Relaxed structures: Zn3STe2

In Zn3STe2, every Zn atom was replaced by Ge or Sn. Each began in the structure of Zn3STe2, and the atoms and the lattice relaxed within its symmetry.

Sn3STe2 (I4/mmm), held on the lattice of Zn3STe2, relaxed in PBEsol (VASP):
{"group": "I4/mmm", "cell": {"a": 3.861, "c": 16.946}, "sites": [["S", "2a", 0, 0, 0], ["Sn", "2b", 0, 0, 0.5], ["Sn", "4e", 0, 0, 0.1497], ["Te", "4e", 0, 0, 0.3229]]}
